Computed properties of H4SnNBr3 (R3)

The starting structure is a calculated one from the Open Quantum Materials Database.

We optimised the atoms and lattice with plane-wave HSE06 in our DFT code, keeping the symmetry. For comparison we relaxed it with r2SCAN (our DFT code) and the machine-learned potential MACE-MPA-0.

Computing times, on virtual CPUs of a shared AMD EPYC server
Method | k-points | One run
HSE06 (our DFT code) | 4×4×4 | 91 s on 1 CPU
r2SCAN (our DFT code) | 4×4×4 | 27 s on 1 CPU
r2SCAN+rVV10 (our DFT code) | 4×4×4 | 18 s on 1 CPU
sX-LDA (VASP) | 3×3×3 | not given
MACE-MPA-0 | n/a | under 1 s on 1 CPU
One run is the wall time to compute the 9-atom cell from scratch, at fixed geometry with those k-points, plus any analysis of its bands, orbitals and charges, which differs between methods. Semilocal runs correct the energies, forces and stresses of sX-LDA (VASP) for a coarse k-mesh, and a single run's time leaves them out.

The formation energy's elemental references include the Br2 molecule.

The crystal is trigonal (R3). Its primitive cell in fractional coordinates:
a, b, c = 6.054, 6.054, 6.054 Å; α, β, γ = 80.07°, 80.07°, 80.07°
H 0.0866 0.0866 0.0866
H 0.1042 0.855 0.9638
H 0.9638 0.1042 0.855
H 0.855 0.9638 0.1042
N 0.0025 0.0025 0.0025
Br 0.8993 0.325 0.4932
Br 0.4932 0.8993 0.325
Br 0.325 0.4932 0.8993
Sn 0.4535 0.4535 0.4535

Sn has 3 Br at 2.72 Å.

Property | Method and value
Band gap (eV) | HSE06 gives 2.90, r2SCAN gives 2.34
Formation energy (eV/atom) | HSE06 gives −0.685, r2SCAN gives −0.709, MACE-MPA-0 gives −0.781
Volume per atom (Å³) | HSE06 gives 23.66, r2SCAN gives 23.09, MACE-MPA-0 gives 23.29
Bulk modulus (GPa) | MACE-MPA-0 gives 11
Harmonic-mean electron mass (m_e) | r2SCAN gives 0.595
Harmonic-mean hole mass (m_e) | r2SCAN gives 0.40

In HSE06 the gap is indirect. GAM in the program VASP disagrees on the harmonic-mean electron mass, giving 0.825 m_e. The hybrid sX-LDA in the program VASP disagrees on the harmonic-mean electron mass, giving 0.366 m_e.

At 0 K, HSE06 finds no imaginary vibration at the zone centre.